Relaxed structures: Ba3NiO4

In Ba3NiO4, one Ba atom in 12 was replaced by Na or Lu. All runs used one cell of 32 atoms, in which the atoms and the lattice relaxed.

Na substituting for Ba in Ba3NiO4 (R-3c), 1 in 12, spin-polarized, relaxed in r2SCAN:
32
Lattice="-7.8207 0 0 -3.9104 -6.7594 0.0572 0 4.4139 11.0094" pbc="T T T"
O -7.823 -0.04 0.004
Ba -6.245 -1.742 1.326
Ba -2.244 -0.665 1.3
O -8.728 -6.138 1.442
Ni -7.834 -4.572 1.374
O -6.013 -4.578 1.406
Ba -3.262 -4.57 1.444
O -8.706 -3.007 1.484
O -3.918 -2.314 2.776
Ba -5.579 -3.981 4.143
Ni -7.841 -0.035 4.143
Ba -4.56 -0.035 4.143
O -1.815 -0.035 4.143
O -6.921 1.52 4.118
Ba -9.489 -2.848 4.2
O -6.921 -1.589 4.168
O -7.829 -4.515 5.567
O -4.796 -3.822 6.859
O -9.923 -2.251 6.937
Ba -7.172 -2.259 6.898
O -4.817 -0.69 6.9
Ni -3.924 -2.257 6.969
Ba -2.244 0.595 6.986
Ba -6.245 1.673 6.96
O -7.823 -0.029 8.281
Na -8.328 2.172 9.648
O -5.627 2.172 9.648
Ni -3.802 2.172 9.648
O -3.061 3.773 9.605
Ba -9.484 -1.779 9.672
Ba -5.574 -0.636 9.68
O -3.061 0.572 9.69

Na substituting for Ba in Ba3NiO4 (R-3c), 1 in 12, spin-polarized, relaxed in PBEsol:
32
Lattice="-7.7321 0 0 -3.866 -6.6859 0.0507 0 4.3756 10.9" pbc="T T T"
O -7.733 -0.028 0.026
Ba -6.174 -1.725 1.298
Ba -2.232 -0.654 1.27
O -8.636 -6.076 1.416
Ni -7.737 -4.524 1.423
O -5.933 -4.52 1.383
Ba -3.217 -4.506 1.405
O -8.611 -2.966 1.455
O -3.873 -2.283 2.747
Ba -5.506 -3.939 4.1
O -6.835 -1.581 4.121
Ni -7.748 -0.031 4.1
Ba -4.513 -0.031 4.1
O -1.805 -0.031 4.1
O -6.835 1.52 4.079
Ba -9.372 -2.808 4.151
O -7.739 -4.465 5.504
O -4.745 -3.781 6.796
Ba -7.083 -2.242 6.846
Ni -3.871 -2.223 6.828
O -4.77 -0.672 6.835
O -9.799 -2.227 6.868
Ba -2.232 0.593 6.931
Ba -6.174 1.664 6.902
O -7.733 -0.034 8.174
O -3.01 3.763 9.517
Ba -9.366 -1.755 9.573
Ba -5.5 -0.617 9.578
O -3.01 0.552 9.584
Na -8.279 2.157 9.55
O -5.592 2.157 9.55
Ni -3.77 2.157 9.55

Na substituting for Ba in Ba3NiO4 (R-3c), 1 in 12, spin-polarized, relaxed in r2SCAN+rVV10:
32
Lattice="-7.7878 0 0 -3.8939 -6.7344 0.0602 0 4.3917 10.9094" pbc="T T T"
Ba -6.218 -1.737 1.314
Ba -2.234 -0.663 1.289
O -8.691 -6.12 1.433
Ni -7.801 -4.557 1.368
O -5.984 -4.561 1.401
Ba -3.249 -4.554 1.431
O -8.672 -2.995 1.443
O -3.901 -2.307 2.749
Ba -5.553 -3.969 4.111
O -6.892 -1.593 4.125
Ni -7.806 -0.037 4.106
Ba -4.539 -0.037 4.106
O -1.813 -0.037 4.106
O -6.892 1.519 4.087
Ba -9.447 -2.839 4.161
O -7.795 -4.501 5.523
O -4.778 -3.813 6.829
Ba -7.143 -2.254 6.841
O -4.797 -0.688 6.839
Ni -3.907 -2.251 6.904
O -9.878 -2.247 6.871
Ba -2.234 0.59 6.923
Ba -6.218 1.664 6.898
O -7.793 -0.032 8.215
O -3.043 3.758 9.516
Ba -9.442 -1.778 9.588
Ba -5.548 -0.639 9.594
O -3.043 0.561 9.605
Na -8.306 2.159 9.561
O -5.606 2.159 9.561
Ni -3.782 2.159 9.561
O -7.793 4.35 10.906

Lu substituting for Ba in Ba3NiO4 (R-3c), 1 in 12, spin-polarized, relaxed in r2SCAN:
32
Lattice="-7.7728 0 0 -3.8864 -6.6774 0.0562 0 4.3598 10.9989" pbc="T T T"
O -8.605 -2.89 0.864
Ba -3.207 -4.359 1.289
Ba -6.179 -1.672 1.25
Ba -2.279 -0.569 1.333
O -8.704 -5.992 1.408
O -5.942 -4.471 1.437
Ni -7.77 -4.435 1.376
O -3.803 -2.278 2.755
Ba -5.5 -3.937 4.086
O -6.876 -1.614 4.122
Ni -7.766 -0.034 4.139
Ba -4.552 -0.034 4.139
O -1.806 -0.034 4.139
Ba -9.386 -2.809 4.248
O -6.876 1.545 4.155
O -7.69 -4.468 5.578
O -9.828 -2.275 6.896
O -4.817 -0.754 6.925
Ba -2.279 0.5 6.944
Ba -7.093 -2.388 7.044
Ni -3.883 -2.311 6.957
Ba -6.179 1.603 7.027
O -0.833 2.821 7.413
O -7.855 0.117 8.508
Lu -8.649 2.145 9.638
O -5.914 2.145 9.638
Ni -4.066 2.145 9.638
O -2.71 3.545 9.625
Ba -9.411 -1.76 9.656
Ba -5.525 -0.627 9.677
O -2.71 0.746 9.652
O -0.083 4.174 10.768

Lu substituting for Ba in Ba3NiO4 (R-3c), 1 in 12, spin-polarized, relaxed in PBEsol:
32
Lattice="-7.6578 0 0 -3.8289 -6.6116 0.0519 0 4.323 10.8966" pbc="T T T"
O -8.511 -2.867 0.854
Ni -7.627 -4.418 1.266
Ba -3.119 -4.333 1.322
Ba -6.094 -1.673 1.273
Ba -2.247 -0.561 1.341
O -8.6 -5.956 1.41
O -5.806 -4.44 1.421
O -3.751 -2.254 2.719
Ba -5.429 -3.909 4.03
O -6.775 -1.61 4.076
Ni -7.652 -0.032 4.099
Ba -4.489 -0.032 4.099
O -1.802 -0.032 4.099
O -6.775 1.546 4.122
Ba -9.258 -2.766 4.22
O -7.579 -4.421 5.532
O -9.635 -2.235 6.829
O -4.771 -0.719 6.84
Ba -6.948 -2.342 6.929
Ba -2.247 0.498 6.858
Ba -6.094 1.61 6.926
Ni -3.798 -2.257 6.984
O -0.853 2.803 7.345
O -7.747 0.179 8.476
O -2.739 0.724 9.55
Lu -8.469 2.13 9.548
O -5.798 2.13 9.548
Ni -3.971 2.13 9.548
O -2.739 3.536 9.545
Ba -9.272 -1.729 9.562
Ba -5.443 -0.623 9.585
O -0.089 4.081 10.619

Lu substituting for Ba in Ba3NiO4 (R-3c), 1 in 12, spin-polarized, relaxed in r2SCAN+rVV10:
32
Lattice="-7.7291 0 0 -3.8646 -6.6559 0.0553 0 4.3464 10.8986" pbc="T T T"
O -8.561 -2.876 0.88
Ba -3.194 -4.358 1.281
Ba -6.138 -1.668 1.261
Ba -2.269 -0.568 1.316
O -8.654 -5.979 1.396
O -5.901 -4.457 1.433
Ni -7.724 -4.421 1.372
O -3.789 -2.27 2.731
Ba -5.456 -3.923 4.076
O -6.829 -1.611 4.099
Ni -7.715 -0.034 4.101
Ba -4.516 -0.034 4.101
O -1.795 -0.034 4.101
O -6.829 1.543 4.103
Ba -9.32 -2.801 4.181
O -7.654 -4.454 5.526
O -9.766 -2.267 6.824
Ni -3.859 -2.303 6.885
O -4.789 -0.745 6.861
Ba -2.269 0.5 6.885
Ba -6.138 1.6 6.941
Ba -7.058 -2.366 6.976
O -0.832 2.808 7.321
O -7.814 0.121 8.435
O -2.708 3.533 9.529
Ba -9.357 -1.756 9.571
Ba -5.492 -0.622 9.585
O -2.708 0.745 9.571
Lu -8.571 2.139 9.55
O -5.917 2.139 9.55
Ni -4.062 2.139 9.55
O -0.085 4.157 10.665

Lu substituting for Ba in Ba3NiO4 (R-3c), 1 in 12, spin-polarized, relaxed in HSE06:
32
Lattice="-7.7968 0 0 -3.8984 -6.6813 0.0502 0 4.3721 10.9974" pbc="T T T"
O -8.638 -2.87 0.857
Ba -6.205 -1.652 1.225
Ba -3.218 -4.34 1.276
Ba -2.283 -0.562 1.348
O -8.736 -5.982 1.401
O -5.966 -4.467 1.434
Ni -7.797 -4.422 1.352
O -3.806 -2.274 2.758
Ba -5.525 -3.931 4.054
O -6.897 -1.619 4.092
Ni -7.79 -0.031 4.137
Ba -4.57 -0.031 4.137
O -1.817 -0.031 4.137
O -6.897 1.557 4.181
Ba -9.423 -2.811 4.27
O -7.705 -4.469 5.565
O -9.865 -2.276 6.889
O -4.837 -0.761 6.922
Ba -2.283 0.501 6.925
Ba -7.117 -2.403 7.047
Ni -3.899 -2.32 6.971
Ba -6.205 1.591 7.049
O -0.842 2.809 7.416
O -7.865 0.072 8.468
Ba -9.446 -1.742 9.643
O -2.696 0.735 9.632
Lu -8.716 2.155 9.635
O -5.913 2.155 9.635
Ni -4.06 2.155 9.635
O -2.696 3.576 9.638
Ba -5.547 -0.628 9.678
O -0.068 4.239 10.803
